Relaxed structures: Sc3In3Ga2N8

In Sc3In3Ga2N8, one Ga atom in 4 (site 2 of 2) was replaced by Mg, Si or Sn. All runs used one cell of 32 atoms, in which the atoms and the lattice relaxed.

Sc3In3Ga2N8 (P2/m), relaxed in PBEsol (our DFT code):
{"group": "P2/m", "cell": {"a": 5.457, "b": 6.36, "c": 5.528, "beta": 109.84}, "sites": [["Ga", "1a", 0, 0, 0], ["Ga", "1b", 0, 0.5, 0], ["In", "1g", 0.5, 0, 0.5], ["In", "2k", 0, 0.2514, 0.5], ["N", "2m", 0.2498, 0, 0.7635], ["N", "2n", 0.2622, 0.5, 0.7581], ["N", "4o", 0.2396, 0.2541, 0.2339], ["Sc", "1h", 0.5, 0.5, 0.5], ["Sc", "2j", 0.5, 0.2505, 0]]}

Sc3In3Ga2N8 (P2/m), relaxed in r2SCAN+D3(BJ)-ATM (our DFT code):
{"group": "P2/m", "cell": {"a": 5.464, "b": 6.362, "c": 5.529, "beta": 109.8}, "sites": [["Ga", "1a", 0, 0, 0], ["Ga", "1b", 0, 0.5, 0], ["In", "1g", 0.5, 0, 0.5], ["In", "2k", 0, 0.2512, 0.5], ["N", "2m", 0.2489, 0, 0.7626], ["N", "2n", 0.2597, 0.5, 0.7577], ["N", "4o", 0.2393, 0.2535, 0.2344], ["Sc", "1h", 0.5, 0.5, 0.5], ["Sc", "2j", 0.5, 0.2503, 0]]}

Sc3In3Ga2N8 (P2/m), relaxed in mBEEF (VASP):
{"group": "P2/m", "cell": {"a": 5.486, "b": 6.398, "c": 5.558, "beta": 109.74}, "sites": [["Ga", "1a", 0, 0, 0], ["Ga", "1b", 0, 0.5, 0], ["In", "1g", 0.5, 0, 0.5], ["In", "2k", 0, 0.2507, 0.5], ["N", "2m", 0.2501, 0, 0.76], ["N", "2n", 0.2594, 0.5, 0.7562], ["N", "4o", 0.2379, 0.253, 0.2334], ["Sc", "1h", 0.5, 0.5, 0.5], ["Sc", "2j", 0.5, 0.2501, 0]]}

Sc3In3Ga2N8 (P2/m), relaxed in HSE06 (our DFT code):
{"group": "P2/m", "cell": {"a": 5.467, "b": 6.355, "c": 5.528, "beta": 109.89}, "sites": [["Ga", "1a", 0, 0, 0], ["Ga", "1b", 0, 0.5, 0], ["In", "1g", 0.5, 0, 0.5], ["In", "2k", 0, 0.2512, 0.5], ["N", "2m", 0.2492, 0, 0.7622], ["N", "2n", 0.2599, 0.5, 0.7571], ["N", "4o", 0.2395, 0.2535, 0.2345], ["Sc", "1h", 0.5, 0.5, 0.5], ["Sc", "2j", 0.5, 0.2503, 0]]}

Mg substituting for Ga (site 2 of 2) in Sc3In3Ga2N8 (P2/m), 1 in 4, relaxed in r2SCAN (our DFT code):
{"group": "P2/m", "cell": {"a": 6.351, "b": 6.392, "c": 9.022, "beta": 90.57}, "sites": [["Ga", "1a", 0, 0, 0], ["Ga", "1g", 0.5, 0, 0.5], ["Ga", "1h", 0.5, 0.5, 0.5], ["In", "1c", 0, 0, 0.5], ["In", "1d", 0.5, 0, 0], ["In", "4o", 0.2493, 0.2516, 0.751], ["Mg", "1b", 0, 0.5, 0], ["N", "2m", 0.0061, 0, 0.2435], ["N", "2m", 0.4943, 0, 0.2646], ["N", "2n", 0.011, 0.5, 0.2554], ["N", "2n", 0.4909, 0.5, 0.2496], ["N", "4o", 0.2444, 0.2468, 0.0032], ["N", "4o", 0.2621, 0.2545, 0.4983], ["Sc", "1e", 0.5, 0.5, 0], ["Sc", "1f", 0, 0.5, 0.5], ["Sc", "4o", 0.2495, 0.2508, 0.2496]]}

Mg substituting for Ga (site 2 of 2) in Sc3In3Ga2N8 (P2/m), 1 in 4, relaxed in PBEsol (our DFT code):
{"group": "P2/m", "cell": {"a": 6.331, "b": 6.373, "c": 8.99, "beta": 90.63}, "sites": [["Ga", "1a", 0, 0, 0], ["Ga", "1g", 0.5, 0, 0.5], ["Ga", "1h", 0.5, 0.5, 0.5], ["In", "1c", 0, 0, 0.5], ["In", "1d", 0.5, 0, 0], ["In", "4o", 0.2493, 0.2518, 0.7511], ["Mg", "1b", 0, 0.5, 0], ["N", "2m", 0.007, 0, 0.2432], ["N", "2m", 0.4935, 0, 0.265], ["N", "2n", 0.0126, 0.5, 0.2559], ["N", "2n", 0.4893, 0.5, 0.2489], ["N", "4o", 0.2444, 0.2475, 0.0037], ["N", "4o", 0.262, 0.2551, 0.4981], ["Sc", "1e", 0.5, 0.5, 0], ["Sc", "1f", 0, 0.5, 0.5], ["Sc", "4o", 0.2494, 0.2509, 0.2495]]}

Mg substituting for Ga (site 2 of 2) in Sc3In3Ga2N8 (P2/m), 1 in 4, relaxed in r2SCAN+D3(BJ)-ATM (our DFT code):
{"group": "P2/m", "cell": {"a": 6.335, "b": 6.375, "c": 9.002, "beta": 90.58}, "sites": [["Ga", "1a", 0, 0, 0], ["Ga", "1g", 0.5, 0, 0.5], ["Ga", "1h", 0.5, 0.5, 0.5], ["In", "1c", 0, 0, 0.5], ["In", "1d", 0.5, 0, 0], ["In", "4o", 0.2492, 0.2517, 0.751], ["Mg", "1b", 0, 0.5, 0], ["N", "2m", 0.0061, 0, 0.2434], ["N", "2m", 0.4945, 0, 0.2645], ["N", "2n", 0.0109, 0.5, 0.2553], ["N", "2n", 0.491, 0.5, 0.2498], ["N", "4o", 0.2443, 0.2469, 0.0033], ["N", "4o", 0.2622, 0.2544, 0.4983], ["Sc", "1e", 0.5, 0.5, 0], ["Sc", "1f", 0, 0.5, 0.5], ["Sc", "4o", 0.2495, 0.2507, 0.2496]]}

Si substituting for Ga (site 2 of 2) in Sc3In3Ga2N8 (P2/m), 1 in 4, relaxed in r2SCAN (our DFT code):
32
Lattice="3.6831 0 5.1554 0 6.3193 0 -7.4793 0 5.2357" pbc="T T T"
Ga 0.001 0.005 0.002
N 0.763 1.754 1.13
N 0.763 4.575 1.13
N -1.795 0.005 1.295
N -2.019 3.164 1.512
In 1.802 0.005 2.587
Sc -0.971 1.612 2.579
Sc 1.823 3.164 2.586
Sc -0.971 4.717 2.579
Sc -3.744 3.164 2.656
N -0.126 0.005 3.93
N -0.054 3.164 3.852
N -2.778 1.596 3.994
N -2.778 4.733 3.994
Ga -1.872 0.005 5.179
In -4.685 1.577 5.236
In 0.911 1.613 5.196
Ga -1.875 3.164 5.199
In 0.911 4.716 5.196
In -4.685 4.752 5.236
N -1.082 1.606 6.448
N -1.082 4.723 6.448
N -3.737 0.005 6.533
N -3.786 3.164 6.574
In -0.07 0.005 7.775
Sc -2.867 1.573 7.764
Sc -2.867 4.756 7.764
N -2.019 0.005 9.108
N -2.084 3.164 9.131
N -4.572 1.758 9.273
N -4.572 4.571 9.273
Si -3.583 3.164 10.21

Si substituting for Ga (site 2 of 2) in Sc3In3Ga2N8 (P2/m), 1 in 4, relaxed in PBEsol (our DFT code):
32
Lattice="3.6744 0 5.1376 0 6.3086 0 -7.4377 0 5.2004" pbc="T T T"
Ga -0.001 0.005 0.002
N 0.757 1.758 1.13
N 0.757 4.561 1.13
N -1.775 0.005 1.287
N -1.986 3.159 1.501
In 1.8 0.005 2.58
Sc -0.961 1.609 2.567
Sc -3.723 3.159 2.642
Sc 1.819 3.159 2.577
Sc -0.961 4.71 2.567
N -0.05 3.159 3.825
N -0.122 0.005 3.909
N -2.756 1.597 3.966
N -2.756 4.721 3.966
Ga -1.864 0.005 5.159
In -4.659 1.577 5.205
In 0.914 1.611 5.174
Ga -1.859 3.159 5.172
In -4.659 4.741 5.205
In 0.914 4.708 5.174
N -1.066 1.608 6.421
N -1.066 4.71 6.421
N -3.699 0.005 6.494
N -3.753 3.159 6.545
In -0.057 0.005 7.738
Sc -2.843 1.573 7.726
Sc -2.843 4.745 7.726
N -2.006 0.005 9.063
N -2.062 3.159 9.074
N -4.539 1.759 9.217
N -4.539 4.559 9.217
Si -3.567 3.159 10.173

Si substituting for Ga (site 2 of 2) in Sc3In3Ga2N8 (P2/m), 1 in 4, relaxed in r2SCAN+D3(BJ)-ATM (our DFT code):
32
Lattice="3.6756 0 5.1442 0 6.3062 0 -7.4515 0 5.2152" pbc="T T T"
Ga 0 0.005 0.002
N 0.761 1.751 1.128
N 0.761 4.565 1.128
N -1.785 0.005 1.289
N -2.006 3.158 1.502
In 1.801 0.005 2.582
Sc -0.966 1.608 2.572
Sc -3.732 3.158 2.645
Sc 1.819 3.158 2.58
Sc -0.966 4.708 2.572
N -0.054 3.158 3.844
N -0.121 0.005 3.919
N -2.765 1.593 3.98
N -2.765 4.723 3.98
Ga -1.867 0.005 5.167
In -4.666 1.575 5.218
In 0.911 1.609 5.183
Ga -1.863 3.158 5.18
In -4.666 4.741 5.218
In 0.911 4.707 5.183
N -1.072 1.603 6.43
N -1.072 4.713 6.43
N -3.714 0.005 6.508
N -3.767 3.158 6.552
Sc -2.852 1.57 7.742
Sc -2.852 4.746 7.742
In -0.063 0.005 7.753
N -2.008 0.005 9.083
N -2.069 3.158 9.102
N -4.552 1.754 9.242
N -4.552 4.562 9.242
Si -3.567 3.158 10.184

Si substituting for Ga (site 2 of 2) in Sc3In3Ga2N8 (P2/m), 1 in 4, relaxed in HSE06 (our DFT code):
32
Lattice="3.6708 0 5.139 0 6.3032 0 -7.4589 0 5.2222" pbc="T T T"
Ga 0.003 0.005 0.003
N 0.758 1.753 1.124
N 0.758 4.56 1.124
N -1.789 0.005 1.294
N -2.004 3.156 1.499
In 1.804 0.005 2.58
Sc -0.973 1.606 2.575
Sc -3.733 3.156 2.64
Sc 1.817 3.156 2.578
Sc -0.973 4.707 2.575
N -0.055 3.156 3.843
N -0.132 0.005 3.925
N -2.773 1.599 3.975
N -2.773 4.714 3.975
Ga -1.88 0.005 5.174
In -4.67 1.575 5.22
In 0.906 1.607 5.182
Ga -1.863 3.156 5.175
In -4.67 4.738 5.22
In 0.906 4.705 5.182
N -1.079 1.608 6.437
N -1.079 4.705 6.437
N -3.703 0.005 6.494
N -3.788 3.156 6.563
Sc -2.86 1.571 7.746
Sc -2.86 4.741 7.746
In -0.072 0.005 7.751
N -2.02 0.005 9.084
N -2.08 3.156 9.104
N -4.563 1.754 9.245
N -4.563 4.559 9.245
Si -3.579 3.156 10.193

Sn substituting for Ga (site 2 of 2) in Sc3In3Ga2N8 (P2/m), 1 in 4, relaxed in r2SCAN (our DFT code):
{"group": "P2/m", "cell": {"a": 6.406, "b": 6.422, "c": 9.087, "beta": 90.41}, "sites": [["Ga", "1a", 0, 0, 0], ["Ga", "1g", 0.5, 0, 0.5], ["Ga", "1h", 0.5, 0.5, 0.5], ["In", "1c", 0, 0, 0.5], ["In", "1d", 0.5, 0, 0], ["In", "4o", 0.2512, 0.2491, 0.747], ["N", "2m", 0.0061, 0, 0.2399], ["N", "2m", 0.4958, 0, 0.2684], ["N", "2n", 0.0114, 0.5, 0.2568], ["N", "2n", 0.4923, 0.5, 0.2483], ["N", "4o", 0.2434, 0.2495, 0.0023], ["N", "4o", 0.2604, 0.2559, 0.4976], ["Sc", "1e", 0.5, 0.5, 0], ["Sc", "1f", 0, 0.5, 0.5], ["Sc", "4o", 0.254, 0.2492, 0.2552], ["Sn", "1b", 0, 0.5, 0]]}

Sn substituting for Ga (site 2 of 2) in Sc3In3Ga2N8 (P2/m), 1 in 4, relaxed in PBEsol (our DFT code):
{"group": "P2/m", "cell": {"a": 6.383, "b": 6.406, "c": 9.053, "beta": 90.44}, "sites": [["Ga", "1a", 0, 0, 0], ["Ga", "1g", 0.5, 0, 0.5], ["Ga", "1h", 0.5, 0.5, 0.5], ["In", "1c", 0, 0, 0.5], ["In", "1d", 0.5, 0, 0], ["In", "4o", 0.2512, 0.2492, 0.747], ["N", "2m", 0.007, 0, 0.2393], ["N", "2m", 0.4951, 0, 0.2686], ["N", "2n", 0.013, 0.5, 0.2571], ["N", "2n", 0.4908, 0.5, 0.2476], ["N", "4o", 0.2444, 0.2497, 0.0029], ["N", "4o", 0.2599, 0.2566, 0.4971], ["Sc", "1e", 0.5, 0.5, 0], ["Sc", "1f", 0, 0.5, 0.5], ["Sc", "4o", 0.2542, 0.2492, 0.2551], ["Sn", "1b", 0, 0.5, 0]]}

Sn substituting for Ga (site 2 of 2) in Sc3In3Ga2N8 (P2/m), 1 in 4, relaxed in r2SCAN+D3(BJ)-ATM (our DFT code):
{"group": "P2/m", "cell": {"a": 6.39, "b": 6.407, "c": 9.063, "beta": 90.4}, "sites": [["Ga", "1a", 0, 0, 0], ["Ga", "1g", 0.5, 0, 0.5], ["Ga", "1h", 0.5, 0.5, 0.5], ["In", "1c", 0, 0, 0.5], ["In", "1d", 0.5, 0, 0], ["In", "4o", 0.2512, 0.2491, 0.747], ["N", "2m", 0.0061, 0, 0.2397], ["N", "2m", 0.4959, 0, 0.2682], ["N", "2n", 0.0113, 0.5, 0.2564], ["N", "2n", 0.4923, 0.5, 0.2483], ["N", "4o", 0.2435, 0.2494, 0.0024], ["N", "4o", 0.2604, 0.2558, 0.4975], ["Sc", "1e", 0.5, 0.5, 0], ["Sc", "1f", 0, 0.5, 0.5], ["Sc", "4o", 0.254, 0.249, 0.255], ["Sn", "1b", 0, 0.5, 0]]}

Sn substituting for Ga (site 2 of 2) in Sc3In3Ga2N8 (P2/m), 1 in 4, relaxed in mBEEF (VASP):
{"group": "P2/m", "cell": {"a": 6.411, "b": 6.433, "c": 9.124, "beta": 90.46}, "sites": [["Ga", "1a", 0, 0, 0], ["Ga", "1g", 0.5, 0, 0.5], ["Ga", "1h", 0.5, 0.5, 0.5], ["In", "1c", 0, 0, 0.5], ["In", "1d", 0.5, 0, 0], ["In", "4o", 0.2513, 0.2491, 0.747], ["N", "2m", 0.005, 0, 0.2396], ["N", "2m", 0.4961, 0, 0.2691], ["N", "2n", 0.0098, 0.5, 0.256], ["N", "2n", 0.493, 0.5, 0.248], ["N", "4o", 0.2429, 0.249, 0.0025], ["N", "4o", 0.2604, 0.2559, 0.4979], ["Sc", "1e", 0.5, 0.5, 0], ["Sc", "1f", 0, 0.5, 0.5], ["Sc", "4o", 0.2528, 0.249, 0.2545], ["Sn", "1b", 0, 0.5, 0]]}
